Relaxed structures: YPdTl

In YPdTl, every Tl atom was replaced by Ga, Cd or Hg. Each began in the structure of YPdTl, and the atoms and the lattice relaxed within its symmetry.

YPdTl (P-62m), relaxed in r2SCAN (VASP):
{"group": "P-62m", "cell": {"a": 7.735, "c": 3.862}, "sites": [["Pd", "1a", 0, 0, 0], ["Pd", "2d", "1/3", "2/3", 0.5], ["Tl", "3g", 0, 0.2645, 0.5], ["Y", "3f", 0, 0.5948, 0]]}

YPdTl (P-62m), relaxed in PBEsol (VASP):
{"group": "P-62m", "cell": {"a": 7.656, "c": 3.824}, "sites": [["Pd", "1a", 0, 0, 0], ["Pd", "2d", "1/3", "2/3", 0.5], ["Tl", "3g", 0, 0.2644, 0.5], ["Y", "3f", 0, 0.5945, 0]]}

YPdGa (P-62m), relaxed in PBEsol (VASP):
{"group": "P-62m", "cell": {"a": 7.263, "c": 3.753}, "sites": [["Ga", "3g", 0, 0.2541, 0.5], ["Pd", "1a", 0, 0, 0], ["Pd", "2d", "1/3", "2/3", 0.5], ["Y", "3f", 0, 0.5907, 0]]}

YPdCd (P-62m), relaxed in r2SCAN (VASP):
{"group": "P-62m", "cell": {"a": 7.644, "c": 3.844}, "sites": [["Cd", "3g", 0, 0.2596, 0.5], ["Pd", "1a", 0, 0, 0], ["Pd", "2d", "1/3", "2/3", 0.5], ["Y", "3f", 0, 0.5966, 0]]}

YPdCd (P-62m), relaxed in PBEsol (VASP):
{"group": "P-62m", "cell": {"a": 7.572, "c": 3.789}, "sites": [["Cd", "3g", 0, 0.2608, 0.5], ["Pd", "1a", 0, 0, 0], ["Pd", "2d", "1/3", "2/3", 0.5], ["Y", "3f", 0, 0.5976, 0]]}

YPdHg (P-62m), relaxed in PBEsol (VASP):
{"group": "P-62m", "cell": {"a": 7.687, "c": 3.656}, "sites": [["Hg", "3g", 0, 0.2733, 0.5], ["Pd", "1a", 0, 0, 0], ["Pd", "2d", "1/3", "2/3", 0.5], ["Y", "3f", 0, 0.6074, 0]]}

YPdHg (P-62m), held on the lattice of YPdTl, relaxed in r2SCAN (VASP):
{"group": "P-62m", "cell": {"a": 7.734, "c": 3.863}, "sites": [["Hg", "3g", 0, 0.27, 0.5], ["Pd", "1a", 0, 0, 0], ["Pd", "2d", "1/3", "2/3", 0.5], ["Y", "3f", 0, 0.604, 0]]}

YPdHg (P-62m), held on the lattice of YPdTl, relaxed in PBEsol (VASP):
{"group": "P-62m", "cell": {"a": 7.656, "c": 3.824}, "sites": [["Hg", "3g", 0, 0.2688, 0.5], ["Pd", "1a", 0, 0, 0], ["Pd", "2d", "1/3", "2/3", 0.5], ["Y", "3f", 0, 0.6035, 0]]}
